Relaxed structures: ZrMo2O8

Sheets with different numbers of (0001) layers were taken from layered ZrMo2O8, stacked as in the bulk. Indices refer to the conventional cell of the ordered crystal (P-3m1). Each sheet stands free in vacuum, and its atoms and in-plane lattice relaxed.

A sheet of ZrMo2O8 (P-3m1), 1 layer, relaxed in r2SCAN+D3(BJ) (VASP):
11
Lattice="5.8929 0 0 -2.9464 5.1034 0 0 0 19.9289" pbc="T T F"
O 2.946 1.701 6.492
Mo 2.946 1.701 8.175
O 1.478 0.853 8.774
O 4.415 0.853 8.774
O 2.946 3.397 8.774
Zr 0 0 9.964
O 0 1.706 11.155
O -1.469 4.25 11.155
O 1.469 4.25 11.155
Mo 0 3.402 11.754
O 0 3.402 13.437

A sheet of ZrMo2O8 (P-3m1), 1 layer, relaxed in LDA (CP2K):
11
Lattice="5.8677 0 0 -2.9339 5.0816 0 0 0 19.9289" pbc="T T F"
O 2.934 1.694 6.523
Mo 2.934 1.694 8.212
O 1.462 0.844 8.797
O 4.406 0.844 8.797
O 2.934 3.393 8.797
Zr 0 0 9.964
O 0 1.688 11.132
O -1.472 4.237 11.132
O 1.472 4.237 11.132
Mo 0 3.388 11.717
O 0 3.388 13.406

A sheet of ZrMo2O8 (P-3m1), 2 layers, relaxed in r2SCAN+D3(BJ) (VASP):
22
Lattice="5.8813 0 0 -2.9406 5.0933 0 0 0 25.759" pbc="T T F"
O 2.941 1.698 6.403
Mo 2.941 1.698 8.085
O 1.47 0.849 8.675
O 4.412 0.849 8.675
O 2.941 3.396 8.675
Zr 0 0 9.866
O 0 1.711 11.055
O -1.459 4.238 11.055
O 1.459 4.238 11.055
Mo 0 3.396 11.656
O 2.941 1.698 12.397
O 0 3.396 13.362
Mo 2.941 1.698 14.103
O 1.482 0.855 14.704
O 4.4 0.855 14.704
O 2.941 3.383 14.704
Zr 0 0 15.893
O 0 1.697 17.084
O -1.471 4.245 17.084
O 1.471 4.245 17.084
Mo 0 3.396 17.674
O 0 3.396 19.356

A sheet of ZrMo2O8 (P-3m1), 2 layers, relaxed in LDA (CP2K):
22
Lattice="5.9274 0 0 -2.9637 5.1333 0 0 0 25.759" pbc="T T F"
O 2.964 1.711 7.078
Mo 2.964 1.711 8.765
O 1.471 0.849 9.285
O 4.456 0.849 9.285
O 2.964 3.435 9.285
Zr 0 0 10.413
O 0 1.72 11.572
O -1.474 4.273 11.572
O 1.474 4.273 11.572
O 2.964 1.711 11.922
Mo 0 3.422 12.123
Mo 2.964 1.711 13.636
O 0 3.422 13.837
O 1.489 0.86 14.187
O 4.438 0.86 14.187
O 2.964 3.414 14.187
Zr 0 0 15.346
O 0 1.699 16.474
O -1.493 4.284 16.474
O 1.493 4.284 16.474
Mo 0 3.422 16.994
O 0 3.422 18.681
